KFeF6 (Fm-3m)

KFeF6 was derived from NaRuF6 (Fm-3m) by replacing Na by K, then replacing Ru by Fe.

Method
The geometry is from HSE06 (our DFT code, 420 eV cutoff) under symmetry constraints. Single-point runs followed with r2SCAN+SOC (VASP). Values from r2SCAN (our DFT code) follow a separate relaxation.

Computing times, on virtual CPUs of a shared AMD EPYC server
Method | k-points | One run
HSE06 (our DFT code) | 5×5×5 | 44 s on 4 CPUs
r2SCAN (our DFT code) | 5×5×5 | 31 s on 1 CPU
r2SCAN+rVV10 (our DFT code) | 5×5×5 | 25 s on 1 CPU
r2SCAN+SOC (VASP) | 5×5×5 | not given
MVS (VASP) | 5×5×5 | not given
revPBE0 (our DFT code) | 3×3×3 | 48 s on 1 CPU
One run is the wall time to compute the 8-atom cell from scratch, at fixed geometry with those k-points, plus any analysis of its bands, orbitals and charges, which differs between methods. Semilocal runs correct the energies, forces and stresses of revPBE0 (our DFT code) for a coarse k-mesh, and a single run's time leaves them out.

Bulk KFeF6 was computed with parallel spins. At its relaxed geometry under PBEsol, the lower of two antiparallel starts ends within 15 meV per magnetic atom, so the true order is left open.

Structure
The crystal is cubic (Fm-3m). Its primitive cell in extended XYZ format, in Å:
8
Lattice="0 4.4115 4.4115 4.4115 0 4.4115 4.4115 4.4115 0" pbc="T T T"
F 2.672 4.411 4.411
F 6.151 4.411 4.411
F 4.411 2.672 4.411
F 4.411 6.151 4.411
F 4.411 4.411 2.672
F 4.411 4.411 6.151
K 0 0 0
Fe 4.411 4.411 4.411

K has 6 F at 2.67 Å; Fe has 6 F at 1.74 Å.

Properties
Band gap (eV): HSE06 gives 4.21, r2SCAN gives 2.48, r2SCAN+SOC gives 2.31
Formation energy (eV/atom): HSE06 gives −2.159, r2SCAN gives −2.343
Spin moment per atom (μB): HSE06 gives 0.38, r2SCAN gives 0.38, r2SCAN+SOC gives 0.37
Volume per atom (Å³): HSE06 gives 21.46, r2SCAN gives 21.01
Highest TO phonon at Γ (cm⁻¹): HSE06 gives 693, r2SCAN gives 690

PBEsol+DMFT in the program w2dynamics has no result, as its Monte Carlo chains stayed in different states.

Stability
At 0 K, HSE06 finds a vibration that is very soft or unstable.